Orthorhombic ScInN2 from first principles

ScInN2 was derived from ScInN2 (Pmm2; itself made from ScN by substitution) by rearranging the Sc and In atoms into a pattern of space group Pmmm.

Structure relaxed by PBEsol in the program VASP. Also run on that structure: the hybrid B3LYP (VASP) and r2SCAN (VASP). Relaxed separately: the machine-learned potential PET-MAD-S 1.6.

Computing times, on virtual CPUs of a shared server
Method | k-points | One run
PBEsol (VASP) | 8×6×3 | 2.3 min on 2 CPUs
r2SCAN (VASP) | 8×6×3 | 5 min on 2 CPUs
B3LYP (VASP) | 4×3×2 | 6.5 min on 8 CPUs
PET-MAD-S 1.6 | n/a | under 1 s on 1 CPU
One run is the wall time to compute the 12-atom cell from scratch, at fixed geometry with those k-points, plus any analysis of its bands, orbitals and charges, which differs between methods.

Band gap (eV): PBEsol gives 1.09, B3LYP gives 2.71, r2SCAN gives 1.63
Formation energy (eV/atom): PBEsol gives −0.948, PET-MAD-S 1.6 gives −1.074
Volume per atom (Å³): PBEsol gives 11.89, PET-MAD-S 1.6 gives 11.92
Bulk modulus (GPa): PET-MAD-S 1.6 gives 199
Harmonic-mean electron mass (m_e): PBEsol gives 0.317

In PBEsol the gap is indirect; the valence edge is mainly N p; the conduction edge is mainly Sc d and In s.

At 0 K, PET-MAD-S 1.6 finds no imaginary vibration in a supercell of 48 atoms.

The crystal is orthorhombic, Pmmm (No. 47), with a = 3.237 Å, b = 4.570 Å, c = 9.647 Å. Its sites are N 1g (0, 1/2, 1/2), 2s (1/2, 0, 0.343), 2r (0, 1/2, 0.174), 1b (1/2, 0, 0); Sc 2t (1/2, 1/2, 0.336), 1c (0, 0, 1/2); In 2q (0, 0, 0.173), 1f (1/2, 1/2, 0). Sc has 6 N at 2.22 to 2.29 Å; In has 6 N at 2.28 to 2.33 Å.